Crystal record: Ag2MnTeO6 (R3)

The starting structure is a calculated one, made by putting other elements into a structure from the Materials Project or the Crystallography Open Database and relaxing it with the learned potential PET-OMat.

Method
Structure relaxed by r2SCAN in the program VASP. Also run on that structure: the hybrid HSE06 (VASP).

Computing times, on virtual CPUs of a shared Intel Xeon server
Method | k-points | One run
r2SCAN (VASP) | 6×6×6 | not given
LAK (VASP) | 6×6×6 | not given
mBEEF (VASP) | 6×6×6 | not given
PBE0-1/3 (VASP) | 3×3×3 | not given
HSE06 (VASP) | 3×3×3 | not given
PBEsol+DMFT (w2dynamics) | 8×8×8 | 15 min on 8 CPUs
One run is the wall time to compute the 10-atom cell from scratch, at fixed geometry with those k-points, plus any analysis of its bands, orbitals and charges, which differs between methods. DMFT's k-points and times are for primitive cells, which can have fewer atoms, and one run covers its bands and all the iterations of its loop.

A machine-learned potential finds that this structure, once disturbed, distorts and gains at least 9 meV per atom. Spin-orbit coupling is left out of the properties listed below, though the crystal holds Te. The formation energy's elemental references include antiferromagnetic fcc Mn. Bulk Ag2MnTeO6 was computed with parallel spins. At its relaxed geometry under PBEsol, one antiparallel start ends within 15 meV per magnetic atom, so the true order is left open.

Properties
Property | r2SCAN | HSE06
Band gap (eV) | 1.25 | 2.45
Formation energy (eV/atom) | −1.156 | n/a
Spin moment per atom (μB) | 0.30 | 0.30
Volume per atom (Å³) | 12.70 | n/a

In r2SCAN the valence edge is mainly Ag d and O p. In GPAW, PBEsol gives a band gap of 0.45 eV (while in VASP it gives 0.37 eV). PBE0-1/3 typically makes a semiconductor's gap 1.1 eV too wide. The hybrid PBE0-1/3 in the program VASP disagrees on the band gap, giving 4.04 eV. PBEsol in the program VASP disagrees on the band gap, giving 0.37 eV. Dynamical mean-field theory (PBEsol+DMFT in w2dynamics; U = 6.8 eV and J = 0.76 eV on Mn d; a static U of 8 eV on O p and 2 eV on Te p) describes the paramagnet at 600 K. Such results depend on U and J, and a gap is typically 0.6 eV off. The paramagnet is an insulator, whose states are 2% Mn d just below the gap and 63% just above. It has a gap of about 1.6 eV and unscreened d moments of up to 3.0 μB.

Stability
At 0 K, the machine-learned potential SevenNet-0+D3(BJ) finds no imaginary vibration in a supercell of 80 atoms.

Structure
The crystal is trigonal (R3). Its primitive cell in POSCAR format:
Ag2MnTeO6
1.0
2.5577 1.4767 5.6047
-2.5577 1.4767 5.6047
0 -2.9533 5.6047
O Mn Ag Te
6 1 2 1
Direct
0.3078 0.5467 0.9144
0.5467 0.9144 0.3078
0.9144 0.3078 0.5467
0.1767 0.7961 0.4119
0.7961 0.4119 0.1767
0.4119 0.1767 0.7961
0.5228 0.5228 0.5228
0.0024 0.0024 0.0024
0.7152 0.7152 0.7152
0.195 0.195 0.195